Cubic Na2MnI6 from first principles

This crystal was modelled from K2MnCl6 (Fm-3m) by replacing Cl by I, then replacing K by Na.

Our DFT code relaxed the cell in r2SCAN, with our DFT code's soft PAW datasets, plane waves to 500 eV, Gaussian smearing of 0.1 eV. That geometry also served for the hybrid HSE06 (our DFT code). A copy was also relaxed with PBEsol (our DFT code).

Computing times, on virtual CPUs of a shared Intel Xeon server
Method | k-points | One run
r2SCAN (our DFT code) | 5×5×5 | 1.8 min on 1 CPU
r2SCAN (GPAW) | 5×5×5 | not given
PBEsol (our DFT code) | 5×5×5 | 64 s on 1 CPU
r2SCAN (our DFT code, second run) | 5×5×5 | 70 s on 1 CPU
MS1 (VASP) | 5×5×5 | not given
HSEsol (our DFT code) | 3×3×3 | 94 s on 4 CPUs
HSE06 (our DFT code) | 5×5×5 | 64 s on 16 CPUs
PBEsol+DMFT (w2dynamics) | 6×6×6 | not given
One run is the wall time to compute the 9-atom cell from scratch, at fixed geometry with those k-points, plus any analysis of its bands, orbitals and charges, which differs between methods. DMFT's k-points and times are for primitive cells, which can have fewer atoms, and one run covers its bands and all the iterations of its loop.

A machine-learned potential finds that this structure, once disturbed, distorts and gains at least 86 meV per atom. r2SCAN tends to overstate a metal's moments. The formation energy's elemental references include the I2 molecule and antiferromagnetic fcc Mn. HSE06 tends to make a metal's bands too wide and its moments too large, so a GGA is often nearer to measurement. The density of states is a broadened average over interpolated bands, and can be 20% or more from the value at the Fermi level itself. Bulk Na2MnI6 was computed with parallel spins. At its relaxed geometry under PBEsol, the lower of two antiparallel starts ends within 15 meV per magnetic atom, so the true order is left open.

The crystal is cubic, Fm-3m (No. 225), with a = 11.105 Å. Its sites are I 24e (0, 0, 0.2437); Na 8c (1/4, 1/4, 1/4); Mn 4a (0, 0, 0).

Property | Method and value
Formation energy (eV/atom) | r2SCAN gives −0.920, PBEsol gives −0.795
Spin moment per atom (μB) | r2SCAN gives 0.35, HSE06 gives 0.34, PBEsol gives 0.35
Volume per atom (Å³) | r2SCAN gives 38.04, PBEsol gives 35.28
Density of states at E_F (states/eV per atom) | r2SCAN gives 0.38, HSE06 gives 0.27, PBEsol gives 0.31
Highest phonon at Γ (cm⁻¹) | PBEsol gives 216

It has no band gap in r2SCAN, and the states at the Fermi level are mainly I p. It has none in HSE06 either. Dynamical mean-field theory (PBEsol+DMFT in w2dynamics; U = 6.8 eV and J = 0.76 eV on Mn d; a static U of 3 eV on I p) describes the paramagnet at 600 K. Such results depend on U and J, and a gap is typically 0.6 eV off. The paramagnet is an insulator, whose states are 1% Mn d just below the gap and 25% just above. It has a gap of about 0.3 eV and unscreened d moments of up to 3.7 μB.

At 0 K, PBEsol finds it unstable, with imaginary vibration at the zone centre (down to 62i cm⁻¹).